Orthorhombic AgCu4PdSn2 from first principles

This crystal was built from AgCu4NiSn2 (Pmm2; itself made from Cu3Sn by substitution) by replacing Ni by Pd.

Structure relaxed by r2SCAN in the program VASP. Relaxed separately: PBEsol (VASP) and the machine-learned potential PET-OMat-S.

Computing times, on virtual CPUs of a shared Intel Xeon server
Method | k-points | One run
r2SCAN (VASP) | 8×7×8 | not given
r2SCAN (GPAW) | 8×7×8 | 10 min on 8 CPUs
PBEsol (VASP) | 8×7×8 | not given
PET-OMat-S | n/a | under 1 s on 1 CPU
One run is the wall time to compute the 8-atom cell from scratch, at fixed geometry with those k-points, plus any analysis of its bands, orbitals and charges, which differs between methods.

The density of states is a broadened average over interpolated bands, and can be 20% or more from the value at the Fermi level itself.

The crystal is orthorhombic (Pmm2). Its primitive cell in extended XYZ format, in Å:
8
Lattice="0 4.4371 0 5.6877 0 0 0 0 -4.8197" pbc="T T T"
Pd 0 2.219 -1.613
Cu 4.302 0 -0.759
Cu 4.332 2.219 -4.064
Cu 1.385 0 -0.759
Cu 1.356 2.219 -4.064
Ag 2.844 0 -3.298
Sn 2.844 2.219 -1.483
Sn 0 0 -3.237

Property | r2SCAN | PBEsol | PET-OMat-S
Formation energy (eV/atom) | −0.049 | −0.107 | −0.081
Volume per atom (Å³) | 15.20 | 14.88 | 15.61
Bulk modulus (GPa) | n/a | n/a | 103
Density of states at E_F (states/eV per atom) | 0.29 | 0.30 | n/a

It has no band gap in r2SCAN.

At 0 K, PET-OMat-S finds no imaginary vibration in a supercell of 64 atoms.